Crystal record: MoReSe2Te2 (P-6m2)

The starting structure is that of MoTe2 (P6_3/mmc), with half of the Mo replaced by Re and half of the Te replaced by Se in one ordered arrangement.

rev-vdW-DF2: plane-wave DFT (VASP), gave the structure

Computing times, on virtual CPUs of a shared AMD EPYC server
Method | k-points | One run
rev-vdW-DF2 (VASP) | 12×12×3 | 2.1 min on 2 CPUs
r2SCAN (VASP) | 12×12×3 | 4.6 min on 1 CPU
One run is the wall time to compute the 6-atom cell from scratch, at fixed geometry with those k-points, plus any analysis of its bands, orbitals and charges, which differs between methods.

A machine-learned potential finds that this structure, once disturbed, distorts and gains at least 30 meV per atom. The density of states is a broadened average over interpolated bands, and can be 20% or more from the value at the Fermi level itself.

The crystal is hexagonal (P-6m2). Its primitive cell in POSCAR format:
MoReSe2Te2
1.0
3.4777 0 0
-1.7388 3.0118 0
0 0 13.2513
Se Mo Te Re
2 1 2 1
Direct
0 0 0.3833
0 0 0.6167
0 0 0
0.3333 0.6667 0.8614
0.3333 0.6667 0.1386
0.3333 0.6667 0.5

Property | rev-vdW-DF2
Formation energy (eV/atom) | −0.159
Volume per atom (Å³) | 23.13
Density of states at E_F (states/eV per atom) | 0.49

It has no band gap in rev-vdW-DF2, and the states at the Fermi level are mainly Re d.